Relaxed structures: Au2In3Sn

The amount of Cd in Au2In3Sn was varied, by putting it in place of one Au atom (next to 5 In and 3 Sn) in cells of 36 and 12 atoms. In each cell the atoms and the lattice relaxed.

Au2In3Sn (R-3m), relaxed in r2SCAN:
{"group": "R-3m", "cell": {"a": 4.67, "c": 45.801}, "sites": [["Au", "6c", 0, 0, 0.1243], ["Au", "6c", 0, 0, 0.3747], ["In", "6c", 0, 0, 0.0611], ["In", "6c", 0, 0, 0.1866], ["In", "6c", 0, 0, 0.3128], ["Sn", "6c", 0, 0, 0.4372]]}

Cd substituting for Au (next to 5 In and 3 Sn) in Au2In3Sn (R-3m), 8.33% Cd, relaxed in r2SCAN:
36
Lattice="-7.0136 -4.0415 -0.0452 -6.9897 4.0236 -0.0309 2.3283 1.3204 -15.5071" pbc="T T T"
In -9.344 -0.037 -14.629
In -4.681 -0.035 -14.61
In -0.015 -0.027 -14.585
In -11.67 1.305 -12.769
In -7.003 1.315 -12.746
In -2.338 1.323 -12.719
Au -9.331 -0.025 -11.776
Au -4.678 -0.042 -11.761
Au -0.022 -0.015 -11.736
In -4.672 2.66 -10.878
In -7.016 -1.376 -10.826
In -2.35 -1.367 -10.8
Sn -4.685 -0.085 -8.88
Sn -9.296 -0.001 -8.897
Sn -0.066 0.006 -8.855
Au -7.019 -1.379 -7.877
Au -2.358 -1.362 -7.851
Cd -4.674 2.663 -7.857
In -4.688 -2.643 -6.768
In -7.079 1.279 -6.784
In -2.284 1.291 -6.748
In -6.996 -1.356 -4.961
In -2.33 -1.348 -4.935
In -4.647 2.683 -4.901
Au -4.666 -2.683 -3.883
Au -6.995 1.331 -3.901
Au -2.311 1.336 -3.863
Sn -9.329 -0.012 -2.965
Sn -4.66 -0.002 -2.941
Sn -6.979 4.022 -2.946
In -4.672 -2.691 -0.978
In -6.997 1.334 -0.99
In -2.324 1.341 -0.958
Au -9.335 -0.012 -0.094
Au -4.67 -0.001 -0.066
Au -6.986 4.019 -0.071

Cd substituting for Au (next to 5 In and 3 Sn) in Au2In3Sn (R-3m), 8.33% Cd, relaxed in PBEsol:
36
Lattice="-6.9706 -4.0167 -0.043 -6.9501 4.0046 -0.0297 2.3172 1.3141 -15.4034" pbc="T T T"
In -9.288 -0.032 -14.53
In -4.652 -0.031 -14.512
In -0.012 -0.026 -14.488
In -11.598 1.305 -12.678
In -6.959 1.312 -12.655
In -2.321 1.319 -12.629
Au -9.276 -0.021 -11.692
Au -4.648 -0.036 -11.678
Au -0.018 -0.015 -11.654
In -6.972 -1.364 -10.753
In -4.643 2.649 -10.795
In -2.334 -1.358 -10.729
Sn -4.653 -0.078 -8.816
Sn -9.239 0.004 -8.832
Sn -0.06 0.008 -8.792
Au -6.974 -1.366 -7.823
Au -2.339 -1.352 -7.799
Cd -4.645 2.653 -7.802
In -4.657 -2.633 -6.726
In -7.028 1.281 -6.74
In -2.274 1.29 -6.707
In -6.955 -1.345 -4.927
In -2.315 -1.34 -4.903
In -4.621 2.67 -4.868
Au -4.638 -2.669 -3.859
Au -6.954 1.327 -3.876
Au -2.299 1.33 -3.84
Sn -9.274 -0.008 -2.944
Sn -4.634 -0.002 -2.921
Sn -6.942 4.003 -2.927
In -4.643 -2.675 -0.971
In -6.956 1.33 -0.983
In -2.312 1.335 -0.952
Au -9.281 -0.008 -0.091
Au -4.642 0 -0.065
Au -6.947 4 -0.07

Cd substituting for Au (next to 5 In and 3 Sn) in Au2In3Sn (R-3m), 25% Cd, relaxed in r2SCAN:
12
Lattice="4.6977 -0.004 0.0112 2.3454 -4.0703 0.0056 -2.3106 1.3581 -15.5933" pbc="T T T"
In 0.035 0 -14.687
In 4.726 -2.716 -12.793
Au 0.028 0 -11.864
In 2.374 -1.358 -10.921
Sn 0.021 0 -9.006
Cd 2.366 -1.358 -7.859
In 4.711 -2.716 -6.649
In 2.359 -1.358 -4.824
Au 4.704 -2.716 -3.783
Sn 0.007 0 -2.892
In 4.698 -2.716 -0.91
Au 0 0 -0.045

Cd substituting for Au (next to 5 In and 3 Sn) in Au2In3Sn (R-3m), 25% Cd, relaxed in PBEsol:
12
Lattice="4.6747 -0.0039 0.0111 2.3339 -4.0504 0.0056 -2.2994 1.3515 -15.4591" pbc="T T T"
In 0.035 0 -14.56
In 4.703 -2.703 -12.673
Au 0.028 0 -11.749
In 2.362 -1.351 -10.825
Sn 0.021 0 -8.91
Cd 2.355 -1.351 -7.788
In 4.688 -2.703 -6.613
In 2.348 -1.351 -4.783
Au 4.681 -2.703 -3.767
Sn 0.007 0 -2.872
In 4.675 -2.703 -0.909
Au 0 0 -0.042
